Relaxed structures: SnSe2

A uniaxial stress strained SnSe2 along [1-100]. Positive strain is tensile. The atoms and the rest of the lattice relaxed, so that the only stress is the imposed one.

SnSe2 (P-3m1), -3% uniaxial strain along [1-100], relaxed in PBE+D3(BJ) (VASP):
{"group": "C2/m", "cell": {"a": 6.454, "b": 3.87, "c": 6.078, "beta": 90.59}, "sites": [["Se", "4i", 0.167, 0.5, 0.2647], ["Sn", "2a", 0, 0, 0]]}

SnSe2 (P-3m1), -1.5% uniaxial strain along [1-100], relaxed in PBE+D3(BJ) (VASP):
{"group": "C2/m", "cell": {"a": 6.553, "b": 3.854, "c": 6.045, "beta": 90.25}, "sites": [["Se", "4i", 0.1668, 0.5, 0.265], ["Sn", "2a", 0, 0, 0]]}

SnSe2 (P-3m1), +1.5% uniaxial strain along [1-100], relaxed in PBE+D3(BJ) (VASP):
{"group": "C2/m", "cell": {"a": 6.753, "b": 3.831, "c": 5.963, "beta": 90.18}, "sites": [["Se", "4i", 0.1666, 0.5, 0.7339], ["Sn", "2a", 0, 0, 0]]}

SnSe2 (P-3m1), +3% uniaxial strain along [1-100], relaxed in PBE+D3(BJ) (VASP):
{"group": "C2/m", "cell": {"a": 6.853, "b": 3.823, "c": 5.912, "beta": 90.19}, "sites": [["Se", "4i", 0.1669, 0.5, 0.733], ["Sn", "2a", 0, 0, 0]]}

SnSe2 (P-3m1), +3% uniaxial strain along [1-100], other dimensions held, relaxed in PBE+D3(BJ) (VASP):
{"group": "C2/m", "cell": {"a": 6.853, "b": 3.841, "c": 6.008, "beta": 90.0}, "sites": [["Se", "4i", 0.1672, 0.5, 0.7372], ["Sn", "2a", 0, 0, 0]]}
